Relaxed structures: Ni3SnN

Biaxial strain was applied to Ni3SnN in the (111) plane. Positive strain is tensile. The atoms and the rest of the lattice relaxed, so that the only stress is the imposed one.

Ni3SnN (Pm-3m), relaxed in BLYP (VASP):
{"group": "Pm-3m", "cell": {"a": 3.983}, "sites": [["N", "1b", 0.5, 0.5, 0.5], ["Ni", "3c", 0, 0.5, 0.5], ["Sn", "1a", 0, 0, 0]]}

Ni3SnN (Pm-3m), relaxed in vdW-DF3-opt2 (Quantum ESPRESSO):
{"group": "Pm-3m", "cell": {"a": 3.878}, "sites": [["N", "1b", 0.5, 0.5, 0.5], ["Ni", "3c", 0, 0.5, 0.5], ["Sn", "1a", 0, 0, 0]]}

Ni3SnN (Pm-3m), relaxed in LAK (VASP):
{"group": "Pm-3m", "cell": {"a": 3.932}, "sites": [["N", "1b", 0.5, 0.5, 0.5], ["Ni", "3c", 0, 0.5, 0.5], ["Sn", "1a", 0, 0, 0]]}

Ni3SnN (Pm-3m), relaxed in HISS (our DFT code):
{"group": "Pm-3m", "cell": {"a": 3.835}, "sites": [["N", "1b", 0.5, 0.5, 0.5], ["Ni", "3c", 0, 0.5, 0.5], ["Sn", "1a", 0, 0, 0]]}

Ni3SnN (Pm-3m), relaxed in optB88-vdW (SIESTA):
{"group": "Pm-3m", "cell": {"a": 3.927}, "sites": [["N", "1b", 0.5, 0.5, 0.5], ["Ni", "3c", 0, 0.5, 0.5], ["Sn", "1a", 0, 0, 0]]}

Ni3SnN (Pm-3m), -3% biaxial strain in the (111) plane, relaxed in r2SCAN (our DFT code):
{"group": "R-3m", "cell": {"a": 5.305, "c": 7.019}, "sites": [["N", "3b", 0, 0, 0.5], ["Ni", "9e", 0, 0.5, 0], ["Sn", "3a", 0, 0, 0]]}

Ni3SnN (Pm-3m), -3% biaxial strain in the (111) plane, relaxed in PBEsol (our DFT code):
{"group": "R-3m", "cell": {"a": 5.28, "c": 6.976}, "sites": [["N", "3b", 0, 0, 0.5], ["Ni", "9e", 0, 0.5, 0], ["Sn", "3a", 0, 0, 0]]}

Ni3SnN (Pm-3m), -3% biaxial strain in the (111) plane, relaxed in BLYP (VASP):
{"group": "R-3m", "cell": {"a": 5.463, "c": 7.239}, "sites": [["N", "3b", 0, 0, 0.5], ["Ni", "9e", 0, 0.5, 0], ["Sn", "3a", 0, 0, 0]]}

Ni3SnN (Pm-3m), -3% biaxial strain in the (111) plane, relaxed in LAK (VASP):
{"group": "R-3m", "cell": {"a": 5.394, "c": 7.145}, "sites": [["N", "3b", 0, 0, 0.5], ["Ni", "9e", 0, 0.5, 0], ["Sn", "3a", 0, 0, 0]]}

Ni3SnN (Pm-3m), -3% biaxial strain in the (111) plane, relaxed in HSE06 (our DFT code) (doubtful: the k-mesh, or the interpolation on it, may be too coarse):
{"group": "R-3m", "cell": {"a": 5.286, "c": 7.016}, "sites": [["N", "3b", 0, 0, 0.5], ["Ni", "9e", 0, 0.5, 0], ["Sn", "3a", 0, 0, 0]]}

Ni3SnN (Pm-3m), -3% biaxial strain in the (111) plane, relaxed in HISS (our DFT code) (doubtful: the k-mesh, or the interpolation on it, may be too coarse):
{"group": "R-3m", "cell": {"a": 5.261, "c": 7.003}, "sites": [["N", "3b", 0, 0, 0.5], ["Ni", "9e", 0, 0.5, 0], ["Sn", "3a", 0, 0, 0]]}

Ni3SnN (Pm-3m), -3% biaxial strain in the (111) plane, relaxed in optB88-vdW (SIESTA):
{"group": "R-3m", "cell": {"a": 5.387, "c": 7.097}, "sites": [["N", "3b", 0, 0, 0.5], ["Ni", "9e", 0, 0.5, 0], ["Sn", "3a", 0, 0, 0]]}

Ni3SnN (Pm-3m), -1.5% biaxial strain in the (111) plane, relaxed in r2SCAN (our DFT code):
{"group": "R-3m", "cell": {"a": 5.387, "c": 6.853}, "sites": [["N", "3b", 0, 0, 0.5], ["Ni", "9e", 0, 0.5, 0], ["Sn", "3a", 0, 0, 0]]}

Ni3SnN (Pm-3m), -1.5% biaxial strain in the (111) plane, relaxed in PBEsol (our DFT code):
{"group": "R-3m", "cell": {"a": 5.362, "c": 6.813}, "sites": [["N", "3b", 0, 0, 0.5], ["Ni", "9e", 0, 0.5, 0], ["Sn", "3a", 0, 0, 0]]}

Ni3SnN (Pm-3m), -1.5% biaxial strain in the (111) plane, relaxed in BLYP (VASP):
{"group": "R-3m", "cell": {"a": 5.548, "c": 7.061}, "sites": [["N", "3b", 0, 0, 0.5], ["Ni", "9e", 0, 0.5, 0], ["Sn", "3a", 0, 0, 0]]}

Ni3SnN (Pm-3m), -1.5% biaxial strain in the (111) plane, relaxed in LAK (VASP):
{"group": "R-3m", "cell": {"a": 5.478, "c": 6.968}, "sites": [["N", "3b", 0, 0, 0.5], ["Ni", "9e", 0, 0.5, 0], ["Sn", "3a", 0, 0, 0]]}

Ni3SnN (Pm-3m), -1.5% biaxial strain in the (111) plane, relaxed in HSE06 (our DFT code) (doubtful: the k-mesh, or the interpolation on it, may be too coarse):
{"group": "R-3m", "cell": {"a": 5.368, "c": 6.869}, "sites": [["N", "3b", 0, 0, 0.5], ["Ni", "9e", 0, 0.5, 0], ["Sn", "3a", 0, 0, 0]]}

Ni3SnN (Pm-3m), -1.5% biaxial strain in the (111) plane, relaxed in HISS (our DFT code) (doubtful: the k-mesh, or the interpolation on it, may be too coarse):
{"group": "R-3m", "cell": {"a": 5.343, "c": 6.85}, "sites": [["N", "3b", 0, 0, 0.5], ["Ni", "9e", 0, 0.5, 0], ["Sn", "3a", 0, 0, 0]]}

Ni3SnN (Pm-3m), -1.5% biaxial strain in the (111) plane, relaxed in optB88-vdW (SIESTA):
{"group": "R-3m", "cell": {"a": 5.47, "c": 6.948}, "sites": [["N", "3b", 0, 0, 0.5], ["Ni", "9e", 0, 0.5, 0], ["Sn", "3a", 0, 0, 0]]}

Ni3SnN (Pm-3m), +1.5% biaxial strain in the (111) plane, relaxed in r2SCAN (our DFT code):
{"group": "R-3m", "cell": {"a": 5.551, "c": 6.565}, "sites": [["N", "3b", 0, 0, 0.5], ["Ni", "9e", 0, 0.5, 0], ["Sn", "3a", 0, 0, 0]]}

Ni3SnN (Pm-3m), +1.5% biaxial strain in the (111) plane, relaxed in PBEsol (our DFT code):
{"group": "R-3m", "cell": {"a": 5.525, "c": 6.535}, "sites": [["N", "3b", 0, 0, 0.5], ["Ni", "9e", 0, 0.5, 0], ["Sn", "3a", 0, 0, 0]]}

Ni3SnN (Pm-3m), +1.5% biaxial strain in the (111) plane, relaxed in BLYP (VASP):
{"group": "R-3m", "cell": {"a": 5.717, "c": 6.753}, "sites": [["N", "3b", 0, 0, 0.5], ["Ni", "9e", 0, 0.5, 0], ["Sn", "3a", 0, 0, 0]]}

Ni3SnN (Pm-3m), +1.5% biaxial strain in the (111) plane, relaxed in LAK (VASP):
{"group": "R-3m", "cell": {"a": 5.645, "c": 6.679}, "sites": [["N", "3b", 0, 0, 0.5], ["Ni", "9e", 0, 0.5, 0], ["Sn", "3a", 0, 0, 0]]}

Ni3SnN (Pm-3m), +1.5% biaxial strain in the (111) plane, relaxed in HSE06 (our DFT code):
{"group": "R-3m", "cell": {"a": 5.532, "c": 6.538}, "sites": [["N", "3b", 0, 0, 0.5], ["Ni", "9e", 0, 0.5, 0], ["Sn", "3a", 0, 0, 0]]}

Ni3SnN (Pm-3m), +1.5% biaxial strain in the (111) plane, relaxed in HISS (our DFT code):
{"group": "R-3m", "cell": {"a": 5.505, "c": 6.504}, "sites": [["N", "3b", 0, 0, 0.5], ["Ni", "9e", 0, 0.5, 0], ["Sn", "3a", 0, 0, 0]]}

Ni3SnN (Pm-3m), +1.5% biaxial strain in the (111) plane, relaxed in optB88-vdW (SIESTA):
{"group": "R-3m", "cell": {"a": 5.637, "c": 6.658}, "sites": [["N", "3b", 0, 0, 0.5], ["Ni", "9e", 0, 0.5, 0], ["Sn", "3a", 0, 0, 0]]}

Ni3SnN (Pm-3m), +3% biaxial strain in the (111) plane, relaxed in r2SCAN (our DFT code):
{"group": "R-3m", "cell": {"a": 5.633, "c": 6.447}, "sites": [["N", "3b", 0, 0, 0.5], ["Ni", "9e", 0, 0.5, 0], ["Sn", "3a", 0, 0, 0]]}

Ni3SnN (Pm-3m), +3% biaxial strain in the (111) plane, relaxed in PBEsol (our DFT code):
{"group": "R-3m", "cell": {"a": 5.607, "c": 6.414}, "sites": [["N", "3b", 0, 0, 0.5], ["Ni", "9e", 0, 0.5, 0], ["Sn", "3a", 0, 0, 0]]}

Ni3SnN (Pm-3m), +3% biaxial strain in the (111) plane, relaxed in BLYP (VASP):
{"group": "R-3m", "cell": {"a": 5.801, "c": 6.623}, "sites": [["N", "3b", 0, 0, 0.5], ["Ni", "9e", 0, 0.5, 0], ["Sn", "3a", 0, 0, 0]]}

Ni3SnN (Pm-3m), +3% biaxial strain in the (111) plane, relaxed in vdW-DF3-opt2 (Quantum ESPRESSO):
{"group": "R-3m", "cell": {"a": 5.648, "c": 6.456}, "sites": [["N", "3b", 0, 0, 0.5], ["Ni", "9e", 0, 0.5, 0], ["Sn", "3a", 0, 0, 0]]}

Ni3SnN (Pm-3m), +3% biaxial strain in the (111) plane, relaxed in LAK (VASP):
{"group": "R-3m", "cell": {"a": 5.728, "c": 6.562}, "sites": [["N", "3b", 0, 0, 0.5], ["Ni", "9e", 0, 0.5, 0], ["Sn", "3a", 0, 0, 0]]}

Ni3SnN (Pm-3m), +3% biaxial strain in the (111) plane, relaxed in HSE06 (our DFT code):
{"group": "R-3m", "cell": {"a": 5.613, "c": 6.424}, "sites": [["N", "3b", 0, 0, 0.5], ["Ni", "9e", 0, 0.5, 0], ["Sn", "3a", 0, 0, 0]]}

Ni3SnN (Pm-3m), +3% biaxial strain in the (111) plane, relaxed in HISS (our DFT code):
{"group": "R-3m", "cell": {"a": 5.587, "c": 6.385}, "sites": [["N", "3b", 0, 0, 0.5], ["Ni", "9e", 0, 0.5, 0], ["Sn", "3a", 0, 0, 0]]}

Ni3SnN (Pm-3m), +3% biaxial strain in the (111) plane, relaxed in optB88-vdW (SIESTA):
{"group": "R-3m", "cell": {"a": 5.72, "c": 6.549}, "sites": [["N", "3b", 0, 0, 0.5], ["Ni", "9e", 0, 0.5, 0], ["Sn", "3a", 0, 0, 0]]}

Ni3SnN (Pm-3m), +3% biaxial strain in the (111) plane, other dimensions held, relaxed in r2SCAN (our DFT code):
{"group": "R-3m", "cell": {"a": 5.633, "c": 6.698}, "sites": [["N", "3b", 0, 0, 0.5], ["Ni", "9e", 0, 0.5, 0], ["Sn", "3a", 0, 0, 0]]}

Ni3SnN (Pm-3m), +3% biaxial strain in the (111) plane, other dimensions held, relaxed in PBEsol (our DFT code):
{"group": "R-3m", "cell": {"a": 5.607, "c": 6.667}, "sites": [["N", "3b", 0, 0, 0.5], ["Ni", "9e", 0, 0.5, 0], ["Sn", "3a", 0, 0, 0]]}

Ni3SnN (Pm-3m), +3% biaxial strain in the (111) plane, other dimensions held, relaxed in BLYP (VASP):
{"group": "R-3m", "cell": {"a": 5.801, "c": 6.898}, "sites": [["N", "3b", 0, 0, 0.5], ["Ni", "9e", 0, 0.5, 0], ["Sn", "3a", 0, 0, 0]]}

Ni3SnN (Pm-3m), +3% biaxial strain in the (111) plane, other dimensions held, relaxed in LAK (VASP):
{"group": "R-3m", "cell": {"a": 5.728, "c": 6.811}, "sites": [["N", "3b", 0, 0, 0.5], ["Ni", "9e", 0, 0.5, 0], ["Sn", "3a", 0, 0, 0]]}

Ni3SnN (Pm-3m), +3% biaxial strain in the (111) plane, other dimensions held, relaxed in HSE06 (our DFT code):
{"group": "R-3m", "cell": {"a": 5.613, "c": 6.675}, "sites": [["N", "3b", 0, 0, 0.5], ["Ni", "9e", 0, 0.5, 0], ["Sn", "3a", 0, 0, 0]]}

Ni3SnN (Pm-3m), +3% biaxial strain in the (111) plane, other dimensions held, relaxed in HISS (our DFT code):
{"group": "R-3m", "cell": {"a": 5.587, "c": 6.643}, "sites": [["N", "3b", 0, 0, 0.5], ["Ni", "9e", 0, 0.5, 0], ["Sn", "3a", 0, 0, 0]]}

Ni3SnN (Pm-3m), +3% biaxial strain in the (111) plane, other dimensions held, relaxed in optB88-vdW (SIESTA):
{"group": "R-3m", "cell": {"a": 5.72, "c": 6.801}, "sites": [["N", "3b", 0, 0, 0.5], ["Ni", "9e", 0, 0.5, 0], ["Sn", "3a", 0, 0, 0]]}
